Computed properties of VWCr2N4 (P3m1)

VWCr2N4 was derived from VWMo2N4 (P3m1; itself made from MoN by substitution) by replacing Mo by Cr.

VASP relaxed the cell in PBE, with PBE PAW potentials (N, V_sv, Cr_pv, W_sv), a 520 eV cutoff, Gaussian smearing of 0.1 eV. A copy was also relaxed with the machine-learned potential MACE-MPA-0.

Computing times, on virtual CPUs of a shared server
Method | k-points | One run
PBE (VASP) | 16×16×4 | 4 min on 1 CPU
r2SCAN (VASP) | 16×16×4 | 5.1 min on 2 CPUs
MACE-MPA-0 | n/a | under 1 s on 1 CPU
One run is the wall time to compute the 8-atom cell from scratch, at fixed geometry with those k-points, plus any analysis of its bands, orbitals and charges, which differs between methods.

The density of states is a broadened average over interpolated bands, and can be 20% or more from the value at the Fermi level itself. The properties listed below are for a state with no moment on Cr.

Property | PBE | MACE-MPA-0
Formation energy (eV/atom) | −0.593 | −0.555
Volume per atom (Å³) | 8.80 | 8.86
Bulk modulus (GPa) | n/a | 305
Density of states at E_F (states/eV per atom) | 0.51 | n/a

It has no band gap in PBE, and the states at the Fermi level are mainly Cr d.

At 0 K, MACE-MPA-0 finds no imaginary vibration in a supercell of 32 atoms.

Trigonal, P3m1 (No. 156), with a = 2.755 Å, c = 10.716 Å
N 1b (1/3, 2/3, 0.6211), 1c (2/3, 1/3, 0.3810), 1c (2/3, 1/3, 0.1374), 1b (1/3, 2/3, 0.8586)
V 1a (0, 0, 0.2610)
Cr 1a (0, 0, 0.7394), 1a (0, 0, 0.5025)
W 1a (0, 0, 0.9989)